Computed properties of TiMoSe2Te2 (Pm)

The starting structure is that of MoTe2 (P2_1/m), with 1/2 of the Mo replaced by Ti and 1/2 of the Te replaced by Se in one ordered arrangement.

VASP relaxed the cell in PBE+D3(BJ), with PBE PAW potentials (Ti_sv, Se, Mo_sv, Te), a 450 eV cutoff, Gaussian smearing of 0.1 eV. That geometry also served for r2SCAN+rVV10 (VASP).

Computing times, on virtual CPUs of a shared server
Method | k-points | One run
PBE+D3(BJ) (VASP) | 5×9×2 | 5.2 min on 2 CPUs
r2SCAN+rVV10 (VASP) | 5×9×2 | 5.8 min on 12 CPUs
One run is the wall time to compute the 12-atom cell from scratch, at fixed geometry with those k-points, plus any analysis of its bands, orbitals and charges, which differs between methods.

A machine-learned potential finds that this structure, once disturbed, distorts and gains at least 22 meV per atom. The density of states is a broadened average over interpolated bands, and can be 20% or more from the value at the Fermi level itself. The k-mesh alone can make changes of about 3% in the density of states, so its trend here is hardly resolved.

The crystal is monoclinic (Pm). Its primitive cell in extended XYZ format, in Å:
12
Lattice="5.9605 0 0.5421 0 3.4557 0 0.7666 0 13.1387" pbc="T T T"
Ti 1.586 0 0.153
Ti 4.885 0 6.99
Se 3.416 0 1.916
Se 6.492 0 12.069
Se 5.556 1.728 8.684
Se 0.936 0 4.955
Mo 4.585 1.728 0.436
Mo 1.664 1.728 6.657
Te 3.53 1.728 11.535
Te 0.439 1.728 1.936
Te 2.604 0 8.561
Te 3.903 1.728 5.055

Property | PBE+D3(BJ) | r2SCAN+rVV10
Formation energy (eV/atom) | −0.560 | n/a
Volume per atom (Å³) | 22.43 | n/a
Density of states within 0.4 eV of E_F (states/eV per atom) | 0.64 | 0.58

It has no band gap in PBE+D3(BJ), and the states at the Fermi level are mainly Mo d and Ti d.